Relaxed structures: TaNbCN

One point defect at a time was put into TaNbCN: N-on-C antisite; C interstitial; O interstitial. The perfect cell has 36 atoms. Its lattice was held, and the atoms relaxed.

A neutral N-on-C antisite in TaNbCN (P3m1), 36-atom cell, relaxed in r2SCAN (VASP):
{"group": "R3m", "cell": {"a": 8.998, "c": 17.195}, "sites": [["C", "3a", 0, 0, 0.2782], ["C", "3a", 0, 0, 0.9449], ["C", "18c", 0.0011, 0.3344, 0.2782], ["N", "3a", 0, 0, 0.1106], ["N", "3a", 0, 0, 0.4444], ["N", "3a", 0, 0, 0.6122], ["N", "3a", 0, 0, 0.7763], ["N", "18c", 0, 0.3325, 0.7772], ["Nb", "9b", 0.1108, 0.5554, 0.8622], ["Nb", "9b", 0.111, 0.2219, 0.8622], ["Nb", "9b", 0.1111, 0.5555, 0.1952], ["Ta", "9b", 0.1106, 0.5553, 0.0268], ["Ta", "9b", 0.111, 0.222, 0.0269], ["Ta", "9b", 0.1111, 0.2221, 0.6939]]}

A neutral N-on-C antisite in TaNbCN (P3m1), 36-atom cell, relaxed in PBEsol (VASP):
{"group": "R3m", "cell": {"a": 8.935, "c": 17.109}, "sites": [["C", "3a", 0, 0, 0.278], ["C", "3a", 0, 0, 0.9447], ["C", "18c", 0, 0.3324, 0.6113], ["N", "3a", 0, 0, 0.1108], ["N", "3a", 0, 0, 0.4445], ["N", "3a", 0, 0, 0.6119], ["N", "3a", 0, 0, 0.7767], ["N", "18c", 0.0008, 0.3341, 0.4441], ["Nb", "9b", 0.1109, 0.5554, 0.8619], ["Nb", "9b", 0.111, 0.222, 0.8619], ["Nb", "9b", 0.1111, 0.2222, 0.5283], ["Ta", "9b", 0.1107, 0.5554, 0.0271], ["Ta", "9b", 0.111, 0.2221, 0.694], ["Ta", "9b", 0.1111, 0.2221, 0.0271]]}

A neutral C interstitial in TaNbCN (P3m1), 36-atom cell, relaxed in r2SCAN (VASP):
{"group": "R3m", "cell": {"a": 8.998, "c": 17.195}, "sites": [["C", "3a", 0, 0, 0.5092], ["C", "9b", 0.1046, 0.2091, 0.5086], ["C", "9b", 0.1102, 0.5551, 0.8414], ["C", "9b", 0.1111, 0.2222, 0.8423], ["N", "9b", 0.1099, 0.2199, 0.6754], ["N", "9b", 0.1104, 0.2208, 0.0071], ["N", "9b", 0.1107, 0.2214, 0.3406], ["Nb", "9b", 0.2185, 0.4369, 0.0897], ["Nb", "9b", 0.2216, 0.4431, 0.759], ["Nb", "9b", 0.222, 0.444, 0.426], ["Ta", "9b", 0.218, 0.4359, 0.2604], ["Ta", "9b", 0.2213, 0.4427, 0.5915], ["Ta", "9b", 0.2219, 0.4438, 0.9231]]}

A neutral C interstitial in TaNbCN (P3m1), 36-atom cell, relaxed in PBEsol (VASP):
{"group": "R3m", "cell": {"a": 8.935, "c": 17.109}, "sites": [["C", "3a", 0, 0, 0.5087], ["C", "9b", 0.1053, 0.2106, 0.5084], ["C", "9b", 0.1101, 0.5551, 0.8413], ["C", "9b", 0.111, 0.2221, 0.8421], ["N", "9b", 0.11, 0.2201, 0.6757], ["N", "9b", 0.1104, 0.2208, 0.0072], ["N", "9b", 0.1107, 0.2213, 0.3408], ["Nb", "9b", 0.2188, 0.4376, 0.0895], ["Nb", "9b", 0.2217, 0.4433, 0.7588], ["Nb", "9b", 0.222, 0.4439, 0.4258], ["Ta", "9b", 0.2185, 0.437, 0.2606], ["Ta", "9b", 0.2214, 0.4428, 0.5916], ["Ta", "9b", 0.222, 0.444, 0.9234]]}

A neutral O interstitial in TaNbCN (P3m1), 36-atom cell, relaxed in r2SCAN (VASP):
{"group": "R3m", "cell": {"a": 8.998, "c": 17.195}, "sites": [["C", "9b", 0.1024, 0.5512, 0.1682], ["C", "9b", 0.1092, 0.2183, 0.1721], ["C", "9b", 0.1105, 0.221, 0.8406], ["N", "9b", 0.0953, 0.5477, 0.3437], ["N", "9b", 0.1097, 0.2195, 0.339], ["N", "9b", 0.1102, 0.2205, 0.0045], ["Nb", "9b", 0.2182, 0.1091, 0.7563], ["Nb", "9b", 0.2194, 0.1097, 0.0903], ["Nb", "9b", 0.2211, 0.1106, 0.4238], ["O", "3a", 0, 0, 0.5926], ["Ta", "9b", 0.2125, 0.425, 0.2553], ["Ta", "9b", 0.2194, 0.4389, 0.5881], ["Ta", "9b", 0.2215, 0.443, 0.9221]]}

A neutral O interstitial in TaNbCN (P3m1), 36-atom cell, relaxed in PBEsol (VASP):
{"group": "R3m", "cell": {"a": 8.935, "c": 17.109}, "sites": [["C", "9b", 0.1032, 0.5516, 0.1685], ["C", "9b", 0.1089, 0.2178, 0.1719], ["C", "9b", 0.1106, 0.2213, 0.8402], ["N", "9b", 0.0966, 0.5483, 0.3433], ["N", "9b", 0.1093, 0.2186, 0.3397], ["N", "9b", 0.1104, 0.2208, 0.0049], ["Nb", "9b", 0.2185, 0.1093, 0.7559], ["Nb", "9b", 0.2198, 0.1099, 0.09], ["Nb", "9b", 0.2216, 0.1108, 0.4237], ["O", "3a", 0, 0, 0.5919], ["Ta", "9b", 0.2123, 0.4245, 0.2556], ["Ta", "9b", 0.22, 0.4399, 0.5883], ["Ta", "9b", 0.2215, 0.4431, 0.9224]]}
